Relaxed structures: CoCuAl

In CoCuAl, every Co atom was replaced by Ni, Rh or Ir. Each began in the structure of CoCuAl, and the atoms and the lattice relaxed within its symmetry.

CoCuAl (Pmmm), spin-polarized, unstable to distortion according to a learned potential, relaxed in PBEsol (VASP):
{"group": "Pmmm", "cell": {"a": 2.582, "b": 4.027, "c": 12.241}, "sites": [["Al", "1b", 0.5, 0, 0], ["Al", "2t", 0.5, 0.5, 0.2429], ["Co", "1h", 0.5, 0.5, 0.5], ["Co", "2s", 0.5, 0, 0.3434], ["Cu", "1c", 0, 0, 0.5], ["Cu", "2q", 0, 0, 0.1691]]}

CoCuAl (Pmmm), spin-polarized, unstable to distortion according to a learned potential, relaxed in r2SCAN (GPAW) (doubtful):
{"group": "Pmmm", "cell": {"a": 2.622, "b": 4.049, "c": 12.367}, "sites": [["Al", "1b", 0.5, 0, 0], ["Al", "2t", 0.5, 0.5, 0.2314], ["Co", "1h", 0.5, 0.5, 0.5], ["Co", "2s", 0.5, 0, 0.341], ["Cu", "1c", 0, 0, 0.5], ["Cu", "2q", 0, 0, 0.1664]]}

NiCuAl (Pmmm), unstable to distortion according to a learned potential, relaxed in PBEsol (VASP):
{"group": "Pmmm", "cell": {"a": 2.623, "b": 3.999, "c": 12.103}, "sites": [["Al", "1b", 0.5, 0, 0], ["Al", "2t", 0.5, 0.5, 0.2466], ["Cu", "1c", 0, 0, 0.5], ["Cu", "2q", 0, 0, 0.17], ["Ni", "1h", 0.5, 0.5, 0.5], ["Ni", "2s", 0.5, 0, 0.3431]]}

RhCuAl (Pmmm), unstable to distortion according to a learned potential, relaxed in PBEsol (VASP):
{"group": "Pmmm", "cell": {"a": 2.687, "b": 4.15, "c": 12.564}, "sites": [["Al", "1b", 0.5, 0, 0], ["Al", "2t", 0.5, 0.5, 0.242], ["Cu", "1c", 0, 0, 0.5], ["Cu", "2q", 0, 0, 0.162], ["Rh", "1h", 0.5, 0.5, 0.5], ["Rh", "2s", 0.5, 0, 0.3364]]}

IrCuAl (Pmmm), unstable to distortion according to a learned potential, relaxed in PBEsol (VASP):
{"group": "Pmmm", "cell": {"a": 2.693, "b": 4.183, "c": 12.607}, "sites": [["Al", "1b", 0.5, 0, 0], ["Al", "2t", 0.5, 0.5, 0.2395], ["Cu", "1c", 0, 0, 0.5], ["Cu", "2q", 0, 0, 0.1613], ["Ir", "1h", 0.5, 0.5, 0.5], ["Ir", "2s", 0.5, 0, 0.3361]]}

IrCuAl (Pmmm), unstable to distortion according to a learned potential, relaxed in r2SCAN (GPAW):
{"group": "Pmmm", "cell": {"a": 2.702, "b": 4.185, "c": 12.692}, "sites": [["Al", "1b", 0.5, 0, 0], ["Al", "2t", 0.5, 0.5, 0.2387], ["Cu", "1c", 0, 0, 0.5], ["Cu", "2q", 0, 0, 0.1603], ["Ir", "1h", 0.5, 0.5, 0.5], ["Ir", "2s", 0.5, 0, 0.3354]]}

RhCuAl (Pmmm), held on the lattice of CoCuAl, relaxed in PBEsol (VASP):
{"group": "Pmmm", "cell": {"a": 2.582, "b": 4.027, "c": 12.241}, "sites": [["Al", "1b", 0.5, 0, 0], ["Al", "2t", 0.5, 0.5, 0.2297], ["Cu", "1c", 0, 0, 0.5], ["Cu", "2q", 0, 0, 0.1587], ["Rh", "1h", 0.5, 0.5, 0.5], ["Rh", "2s", 0.5, 0, 0.3342]]}
